Relaxed structures: MgGa2SiO6

Hydrostatic pressure was applied to MgGa2SiO6. The atoms and the lattice relaxed at each pressure.

MgGa2SiO6 (P-6m2), unstable to distortion according to a learned potential, relaxed in PBE (Quantum ESPRESSO):
{"group": "P-6m2", "cell": {"a": 3.186, "c": 11.879}, "sites": [["Ga", "2g", 0, 0, 0.2483], ["Mg", "1c", "1/3", "2/3", 0], ["O", "1a", 0, 0, 0], ["O", "1b", 0, 0, 0.5], ["O", "2h", "1/3", "2/3", 0.1945], ["O", "2i", "2/3", "1/3", 0.3584], ["Si", "1f", "2/3", "1/3", 0.5]]}

MgGa2SiO6 (P-6m2), unstable to distortion according to a learned potential, relaxed in PBEsol (VASP):
{"group": "P-6m2", "cell": {"a": 3.163, "c": 11.587}, "sites": [["Ga", "2g", 0, 0, 0.244], ["Mg", "1c", "1/3", "2/3", 0], ["O", "1a", 0, 0, 0], ["O", "1b", 0, 0, 0.5], ["O", "2h", "1/3", "2/3", 0.1911], ["O", "2i", "2/3", "1/3", 0.3553], ["Si", "1f", "2/3", "1/3", 0.5]]}

MgGa2SiO6 (P-6m2), at 1.5 GPa, relaxed in PBE (Quantum ESPRESSO):
{"group": "P-6m2", "cell": {"a": 3.181, "c": 11.766}, "sites": [["Ga", "2g", 0, 0, 0.2465], ["Mg", "1c", "1/3", "2/3", 0], ["O", "1a", 0, 0, 0], ["O", "1b", 0, 0, 0.5], ["O", "2h", "1/3", "2/3", 0.1928], ["O", "2i", "2/3", "1/3", 0.3573], ["Si", "1f", "2/3", "1/3", 0.5]]}

MgGa2SiO6 (P-6m2), at 1.5 GPa, relaxed in PBEsol (VASP):
{"group": "P-6m2", "cell": {"a": 3.157, "c": 11.512}, "sites": [["Ga", "2g", 0, 0, 0.243], ["Mg", "1c", "1/3", "2/3", 0], ["O", "1a", 0, 0, 0], ["O", "1b", 0, 0, 0.5], ["O", "2h", "1/3", "2/3", 0.1901], ["O", "2i", "2/3", "1/3", 0.3545], ["Si", "1f", "2/3", "1/3", 0.5]]}

MgGa2SiO6 (P-6m2), at 3 GPa, relaxed in PBE (Quantum ESPRESSO):
{"group": "P-6m2", "cell": {"a": 3.176, "c": 11.675}, "sites": [["Ga", "2g", 0, 0, 0.2451], ["Mg", "1c", "1/3", "2/3", 0], ["O", "1a", 0, 0, 0], ["O", "1b", 0, 0, 0.5], ["O", "2h", "1/3", "2/3", 0.1914], ["O", "2i", "2/3", "1/3", 0.3564], ["Si", "1f", "2/3", "1/3", 0.5]]}

MgGa2SiO6 (P-6m2), at 3 GPa, relaxed in PBEsol (VASP):
{"group": "P-6m2", "cell": {"a": 3.152, "c": 11.445}, "sites": [["Ga", "2g", 0, 0, 0.242], ["Mg", "1c", "1/3", "2/3", 0], ["O", "1a", 0, 0, 0], ["O", "1b", 0, 0, 0.5], ["O", "2h", "1/3", "2/3", 0.1893], ["O", "2i", "2/3", "1/3", 0.3539], ["Si", "1f", "2/3", "1/3", 0.5]]}

MgGa2SiO6 (P-6m2), at 4.5 GPa, relaxed in PBE (Quantum ESPRESSO):
{"group": "P-6m2", "cell": {"a": 3.17, "c": 11.596}, "sites": [["Ga", "2g", 0, 0, 0.244], ["Mg", "1c", "1/3", "2/3", 0], ["O", "1a", 0, 0, 0], ["O", "1b", 0, 0, 0.5], ["O", "2h", "1/3", "2/3", 0.1904], ["O", "2i", "2/3", "1/3", 0.3556], ["Si", "1f", "2/3", "1/3", 0.5]]}

MgGa2SiO6 (P-6m2), at 4.5 GPa, relaxed in PBEsol (VASP):
{"group": "P-6m2", "cell": {"a": 3.146, "c": 11.386}, "sites": [["Ga", "2g", 0, 0, 0.2412], ["Mg", "1c", "1/3", "2/3", 0], ["O", "1a", 0, 0, 0], ["O", "1b", 0, 0, 0.5], ["O", "2h", "1/3", "2/3", 0.1886], ["O", "2i", "2/3", "1/3", 0.3533], ["Si", "1f", "2/3", "1/3", 0.5]]}
